Zn2SiGeSe6 (R3)

This crystal was derived from ZnGeO3 (R-3) by replacing O by Se, then replacing 50% of the Ge by Si in an ordered pattern.

We optimised the atoms and lattice with plane-wave r2SCAN+D3(BJ) in our DFT code, keeping the symmetry. For comparison we relaxed it with the hybrid HSE06+D3(BJ) (our DFT code) and rVV10 (our DFT code).

Computing times, on virtual CPUs of a shared AMD EPYC server
Method | k-points | One run
r2SCAN+D3(BJ) (our DFT code) | 7×7×7 | 3.2 min on 1 CPU
rVV10 (our DFT code) | 7×7×7 | 2.4 min on 1 CPU
r2SCAN+rVV10 (VASP) | 7×7×7 | not given
TASK (VASP) | 7×7×7 | not given
HSEsol (VASP) | 4×4×4 | not given
HSE06+D3(BJ) (our DFT code) | 3×3×3 | 1.6 min on 1 CPU
One run is the wall time to compute the 10-atom cell from scratch, at fixed geometry with those k-points, plus any analysis of its bands, orbitals and charges, which differs between methods. Semilocal runs correct the energies, forces and stresses of HSE06+D3(BJ) (our DFT code) for a coarse k-mesh, and a single run's time leaves them out.

HSE06+D3(BJ) (our DFT code): In tests on layered crystals, this functional made a layer's own lattice about 1% too small, and put the layers about 3% too close. The HSE06+D3(BJ) k-mesh is coarse, which can put its gap about 0.05 eV off.

The crystal is trigonal (R3). Its primitive cell in POSCAR format:
Zn2SiGeSe6
1.0
3.1821 1.8372 6.2285
-3.1821 1.8372 6.2285
0 -3.6744 6.2285
Se Zn Si Ge
6 2 1 1
Direct
0.4598 0.7164 0.0667
0.5497 0.2952 0.9137
0.7164 0.0667 0.4598
0.2952 0.9137 0.5497
0.0667 0.4598 0.7164
0.9137 0.5497 0.2952
0.9171 0.9171 0.9171
0.0808 0.0808 0.0808
0.6659 0.6659 0.6659
0.3347 0.3347 0.3347

Zn has 3 Se at 2.37 Å; Si has 6 Se at 2.47 to 2.48 Å; Ge has 6 Se at 2.55 to 2.56 Å.

Band gap (eV): r2SCAN+D3(BJ) gives 0.59, HSE06+D3(BJ) gives 1.02, rVV10 gives 0.00
Formation energy (eV/atom): r2SCAN+D3(BJ) gives −0.386, HSE06+D3(BJ) gives −0.406, rVV10 gives −0.273
Volume per atom (Å³): r2SCAN+D3(BJ) gives 21.85, HSE06+D3(BJ) gives 20.67, rVV10 gives 23.09
Bulk modulus (GPa): rVV10 gives 41
Harmonic-mean electron mass (m_e): r2SCAN+D3(BJ) gives 0.095
Harmonic-mean hole mass (m_e): r2SCAN+D3(BJ) gives 0.35, HSE06+D3(BJ) gives 0.34

In r2SCAN+D3(BJ) the valence edge is mainly Se p; the conduction edge is mainly Se p and Ge s.

At 0 K, r2SCAN+D3(BJ) finds no imaginary vibration at the zone centre.